Relaxed structures: AuAgPd2In2

In AuAgPd2In2, a fraction x of the Ag atoms was replaced by Zn. Every composition used one cell of 12 atoms with 2 of these sites, and the atoms and the lattice relaxed.

AuAgPd2In2 (Cm), relaxed in r2SCAN (VASP) (doubtful: two programs disagree under PBEsol):
{"group": "Cm", "cell": {"a": 7.822, "b": 4.693, "c": 5.745, "beta": 93.05}, "sites": [["Ag", "2a", 0.1651, 0.5, 0.6777], ["Au", "2a", 0.0022, 0, 0.5004], ["In", "2a", 0.1696, 0.5, 0.1863], ["In", "2a", 0.3299, 0, 0.8222], ["Pd", "2a", 0.3365, 0, 0.3123], ["Pd", "2a", 0.4966, 0.5, 0.0012]]}

AuAgPd2In2 (Cm), relaxed in PBEsol (VASP) (doubtful: two programs disagree under PBEsol):
{"group": "Cm", "cell": {"a": 7.862, "b": 4.588, "c": 5.678, "beta": 90.83}, "sites": [["Ag", "2a", 0.1663, 0.5, 0.679], ["Au", "2a", 0.0005, 0, 0.5], ["In", "2a", 0.1675, 0.5, 0.187], ["In", "2a", 0.3325, 0, 0.8201], ["Pd", "2a", 0.3341, 0, 0.3126], ["Pd", "2a", 0.4991, 0.5, 0.0014]]}

AuAgPd2In2 (Cm), relaxed in BEEF-vdW (VASP) (doubtful: the cells may differ in a second way, such as a distortion that only some of them made, so their differences needn't come from the stated change):
{"group": "Cm", "cell": {"a": 7.995, "b": 4.771, "c": 5.853, "beta": 92.58}, "sites": [["Ag", "2a", 0.1655, 0.5, 0.6779], ["Au", "2a", 0.0017, 0, 0.4991], ["In", "2a", 0.1691, 0.5, 0.1866], ["In", "2a", 0.3305, 0, 0.8229], ["Pd", "2a", 0.336, 0, 0.3131], ["Pd", "2a", 0.4972, 0.5, 0.0004]]}

Au2ZnAgPd4In4 (Cm), unstable to distortion according to a learned potential, relaxed in PBEsol (VASP) (doubtful: two programs disagree under PBEsol):
{"group": "Cm", "cell": {"a": 13.787, "b": 4.483, "c": 7.906, "beta": 123.81}, "sites": [["Ag", "2a", 0.3319, 0.5, 0.5001], ["Au", "2a", 0.2589, 0, 0.2414], ["Au", "2a", 0.26, 0.5, 0.7732], ["In", "2a", 0.088, 0, 0.7521], ["In", "2a", 0.0897, 0.5, 0.2582], ["In", "2a", 0.4083, 0, 0.745], ["In", "2a", 0.4096, 0.5, 0.2424], ["Pd", "2a", 0.0077, 0.5, 0.509], ["Pd", "2a", 0.0084, 0, 0.0125], ["Pd", "2a", 0.1487, 0.5, 0.9838], ["Pd", "2a", 0.161, 0, 0.4909], ["Zn", "2a", 0.3278, 0, 0.9915]]}

Au2ZnAgPd4In4 (Cm), unstable to distortion according to a learned potential, relaxed in BEEF-vdW (VASP):
{"group": "Cm", "cell": {"a": 14.248, "b": 4.603, "c": 8.112, "beta": 123.8}, "sites": [["Ag", "2a", 0.3315, 0.5, 0.4992], ["Au", "2a", 0.2579, 0, 0.2393], ["Au", "2a", 0.2593, 0.5, 0.7737], ["In", "2a", 0.089, 0.5, 0.2581], ["In", "2a", 0.0891, 0, 0.7525], ["In", "2a", 0.4089, 0, 0.7462], ["In", "2a", 0.4118, 0.5, 0.2441], ["Pd", "2a", 0.0067, 0.5, 0.509], ["Pd", "2a", 0.0077, 0, 0.0105], ["Pd", "2a", 0.1469, 0.5, 0.983], ["Pd", "2a", 0.1625, 0, 0.4912], ["Zn", "2a", 0.3287, 0, 0.9931]]}

AuZnPd2In2 (Cm), relaxed in r2SCAN (VASP):
{"group": "Cm", "cell": {"a": 7.805, "b": 4.515, "c": 5.857, "beta": 90.07}, "sites": [["Au", "2a", 0.0001, 0, 0.5416], ["In", "2a", 0.1667, 0.5, 0.1611], ["In", "2a", 0.3333, 0, 0.8215], ["Pd", "2a", 0.3335, 0, 0.3176], ["Pd", "2a", 0.4999, 0.5, 0.0319], ["Zn", "2a", 0.1666, 0.5, 0.6263]]}

AuZnPd2In2 (Cm), relaxed in PBEsol (VASP):
{"group": "Cm", "cell": {"a": 7.764, "b": 4.493, "c": 5.772, "beta": 90.08}, "sites": [["Au", "2a", 0.0001, 0, 0.5371], ["In", "2a", 0.1667, 0.5, 0.1632], ["In", "2a", 0.3333, 0, 0.8205], ["Pd", "2a", 0.3335, 0, 0.3169], ["Pd", "2a", 0.4999, 0.5, 0.0302], ["Zn", "2a", 0.1666, 0.5, 0.632]]}
